Crystal record: SrMn2H6 (P6/mmm)

This crystal was derived from SrMn2F6 (P-31m) by replacing F by H.

The geometry is from r2SCAN (our DFT code, 500 eV cutoff) under symmetry constraints. Values from the hybrid HSE06 (our DFT code) and PBEsol (our DFT code) follow a separate relaxation.

Computing times, on virtual CPUs of a shared AMD EPYC server
Method | k-points | One run
r2SCAN (our DFT code) | 6×6×6 | 32 s on 1 CPU
r2SCAN (GPAW) | 6×6×6 | not given
PBEsol (our DFT code) | 6×6×6 | 19 s on 1 CPU
r2SCAN+SOC (VASP) | 6×6×6 | not given
r2SCAN (our DFT code, second run) | 6×6×6 | 44 s on 1 CPU
HSE06 (our DFT code) | 6×6×6 | 42 s on 4 CPUs
PBEsol+DMFT (w2dynamics) | 8×8×8 | not given
One run is the wall time to compute the 9-atom cell from scratch, at fixed geometry with those k-points, plus any analysis of its bands, orbitals and charges, which differs between methods. DMFT's k-points and times are for primitive cells, which can have fewer atoms, and one run covers its bands and all the iterations of its loop.

r2SCAN tends to overstate a metal's moments. The formation energy's elemental references include antiferromagnetic fcc Mn. HSE06 tends to make a metal's bands too wide and its moments too large, so a GGA is often nearer to measurement. The density of states is a broadened average over interpolated bands, and can be 20% or more from the value at the Fermi level itself. Bulk SrMn2H6 was computed with parallel spins. At its relaxed geometry under PBEsol, the lower of two antiparallel starts ends about 15 meV per magnetic atom higher, and no other order was tried.

The crystal is hexagonal (P6/mmm). Its primitive cell in POSCAR format:
SrMn2H6
1.0
4.7126 0 0
-2.3563 4.0813 0
0 0 4.7715
H Mn Sr
6 2 1
Direct
0.5 0 0.2649
0.5 0 0.7351
0 0.5 0.2649
0 0.5 0.7351
0.5 0.5 0.2649
0.5 0.5 0.7351
0.3333 0.6667 0.5
0.6667 0.3333 0.5
0 0 0

Property | r2SCAN | HSE06 | PBEsol
Formation energy (eV/atom) | −0.325 | −0.243 | −0.242
Spin moment per atom (μB) | 0.80 | 0.86 | 0.71
Volume per atom (Å³) | 10.20 | 10.56 | 9.47
Bulk modulus (GPa) | n/a | 49 | 57
Density of states at E_F (states/eV per atom) | 0.22 | 0.11 | 0.40
Shear modulus (GPa) | n/a | 25 | 31
Debye temperature from elasticity (K) | n/a | 399 | 440
Highest phonon at Γ (cm⁻¹) | 1358 | 1342 | 1333

It has no band gap in r2SCAN, and the states at the Fermi level are mainly Mn d. It has none in HSE06 either. Dynamical mean-field theory (PBEsol+DMFT in w2dynamics; U = 6.8 eV and J = 0.76 eV on Mn d) describes the paramagnet at 600 K. Such results depend on U and J. The paramagnet is a bad metal, in which d electrons of Mn scatter too strongly to form quasiparticles, so it has no mass enhancement. It has unscreened d moments of up to 3.3 μB.

At 0 K, r2SCAN finds no imaginary vibration at the zone centre.